Computed properties of Ru6CuRhAl16 (C2/m)

Ru6CuRhAl16 was derived from Ru3CuAl8 (Immm; itself made from RuAl2 by substitution) by replacing 50% of the Cu by Rh in an ordered pattern.

Structure relaxed by r2SCAN in the program VASP. Relaxed separately: PBEsol (GPAW) and the machine-learned potential MACE-MPA-0.

Computing times, on virtual CPUs of a shared Intel Xeon server
Method | k-points | One run
r2SCAN (VASP) | 5×5×4 | not given
r2SCAN (GPAW) | 5×5×4 | 28 min on 8 CPUs
PBEsol (GPAW) | 5×5×4 | 4 min on 8 CPUs
MS-PBEl (VASP) | 5×5×4 | not given
MACE-MPA-0 | n/a | under 1 s on 1 CPU
One run is the wall time to compute the 24-atom cell from scratch, at fixed geometry with those k-points, plus any analysis of its bands, orbitals and charges, which differs between methods.

The density of states is a broadened average over interpolated bands, and can be 20% or more from the value at the Fermi level itself.

Formation energy (eV/atom): r2SCAN gives −0.676, PBEsol gives −0.586, MACE-MPA-0 gives −0.612
Volume per atom (Å³): r2SCAN gives 13.76, PBEsol gives 13.82, MACE-MPA-0 gives 13.85
Bulk modulus (GPa): MACE-MPA-0 gives 158
Density of states within 0.4 eV of E_F (states/eV per atom): r2SCAN gives 0.22, PBEsol gives 0.26

It has no band gap in r2SCAN, and the states at the Fermi level are mainly Ru d.

At 0 K, MACE-MPA-0 finds no imaginary vibration at the zone centre. Its r2SCAN energy of mixing from Ru3CuAl8 and Ru3RhAl8 in the Immm structure is −5 meV/atom.

Monoclinic, C2/m (No. 12), with a = 9.904 Å, b = 8.408 Å, c = 8.863 Å, β = 116.5°
Al 8j (0.498, 0.159, 0.247), 4h (0, 0.159, 1/2), 4g (0, 0.155, 0), 8j (0.246, 0.161, 0.373), 8j (0.248, 0.341, 0.124)
Rh 2d (0, 1/2, 1/2)
Cu 2b (0, 1/2, 0)
Ru 4i (0.003, 0, 0.751), 4i (0.249, 0, 0.621), 4i (0.248, 0, 0.127)